Crystal record: MgPd5Cu2 (I4/mmm)

This crystal was built from MgPd5Zn2 (I4/mmm) by replacing Zn by Cd, then replacing Cd by Cu.

How was it computed?
The geometry is from r2SCAN (500 eV cutoff) under symmetry constraints. Values from the hybrid HISS, PBEsol and the machine-learned potential PET-MAD-S 1.6 follow a separate relaxation.

Computing times, on virtual CPUs of a shared AMD EPYC server
Method | k-points | One run
r2SCAN | 10×10×10 | 81 s on 1 CPU
PBEsol | 10×10×10 | 60 s on 1 CPU
r2SCAN+rVV10 | 10×10×10 | 46 s on 1 CPU
HISS | 8×8×8 | 41 s on 12 CPUs
PET-MAD-S 1.6 | n/a | under 1 s on 1 CPU
PBEsol+DMFT (w2dynamics) | 10×10×10 | not given
One run is the wall time to compute the 8-atom cell from scratch, at fixed geometry with those k-points, plus any analysis of its bands, orbitals and charges, which differs between methods. DMFT's k-points and times are for primitive cells, which can have fewer atoms, and one run covers its bands and all the iterations of its loop.

HISS tends to make a metal's bands too wide and its moments too large, so a GGA is often nearer to measurement. HISS is a doubly range-separated hybrid on PBE, with exact exchange only at middle range. The density of states is a broadened average over interpolated bands, and can be 20% or more from the value at the Fermi level itself.

Where are the atoms?
data_MgPd5Cu2
_symmetry_space_group_name_H-M 'I4/mmm'
_symmetry_Int_Tables_number 139
_cell_length_a 3.911
_cell_length_b 3.911
_cell_length_c 14.884
_cell_angle_alpha 90
_cell_angle_beta 90
_cell_angle_gamma 90
loop_
_atom_site_label
_atom_site_fract_x
_atom_site_fract_y
_atom_site_fract_z
Mg1 0 0 0
Cu1 0 0 0.25
Pd1 0 0 0.5
Pd2 0 0.5 0.1335

What does the calculation predict?
Property | r2SCAN | HISS | PBEsol | PET-MAD-S 1.6
Formation energy (eV/atom) | −0.294 | n/a | −0.278 | −0.302
Volume per atom (Å³) | 14.23 | 14.43 | 13.96 | 14.21
Bulk modulus (GPa) | 156 | n/a | 166 | 141
Density of states at E_F (states/eV per atom) | 0.84 | 0.36 | 0.92 | n/a
Shear modulus (GPa) | 47 | n/a | 52 | 45
Debye temperature from elasticity (K) | 301 | n/a | 315 | 293
Highest phonon at Γ (cm⁻¹) | n/a | n/a | 266 | 256

It has no band gap in r2SCAN, and the states at the Fermi level are mainly Pd d. It has none in HISS either. Dynamical mean-field theory (PBEsol+DMFT in w2dynamics; U = 5.1 eV and J = 0.7 eV on Pd d) describes the paramagnet at 600 K. Such results depend on U and J. The paramagnet is a Fermi liquid. It has a mass enhancement of 1.0 and no large unscreened d moment.

What is known of its stability?
At 0 K, PBEsol finds no imaginary vibration at the zone centre.